Trigonal Mo2CrN3 from first principles

The starting structure is that of MoN (P6_3/mmc), with 1/3 of the Mo replaced by Cr in one ordered arrangement.

How was it computed?
PBEsol: plane-wave DFT (VASP), gave the structure
MACE-MPA-0: machine-learned potential, relaxed for itself
PBE: plane-wave DFT (Quantum ESPRESSO), at the PBEsol geometry

Computing times, on virtual CPUs of a shared server
Method | k-points | One run
PBEsol (VASP) | 9×9×9 | not given
PBE (Quantum ESPRESSO) | 9×9×9 | 4.3 min on 16 CPUs
r2SCAN (VASP) | 9×9×9 | not given
MACE-MPA-0 | n/a | 1.3 s on 1 CPU
One run is the wall time to compute the 12-atom cell from scratch, at fixed geometry with those k-points, plus any analysis of its bands, orbitals and charges, which differs between methods.

A machine-learned potential finds that this structure, once disturbed, distorts and gains at least 8 meV per atom. The density of states is a broadened average over interpolated bands, and can be 20% or more from the value at the Fermi level itself. Bulk Mo2CrN3 was computed with parallel spins. At its relaxed geometry under PBEsol, one antiparallel start ends within 15 meV per magnetic atom, so the true order is left open.

Where are the atoms?
Trigonal, R-3 (No. 148, hexagonal axes), with a = 4.835 Å, c = 16.373 Å
N 18f (0.3426, 0.0006, 0.0791)
Cr 6c (0, 0, 0.3342)
Mo 3a (0, 0, 0), 6c (0, 0, 0.1684), 3b (0, 0, 1/2)

What is known of its stability?
At 0 K, MACE-MPA-0 finds no imaginary vibration in a supercell of 48 atoms.

What does the calculation predict?
Property | Method and value
Formation energy (eV/atom) | PBEsol gives −0.636, MACE-MPA-0 gives −0.406
Spin moment per atom (μB) | PBEsol gives 0.07, PBE gives 0.15
Volume per atom (Å³) | PBEsol gives 9.21, MACE-MPA-0 gives 9.45
Bulk modulus (GPa) | MACE-MPA-0 gives 404
Density of states within 0.4 eV of E_F (states/eV per atom) | PBEsol gives 0.60, PBE gives 0.55

It has no band gap in PBEsol, and the states at the Fermi level are mainly Cr d and Mo d.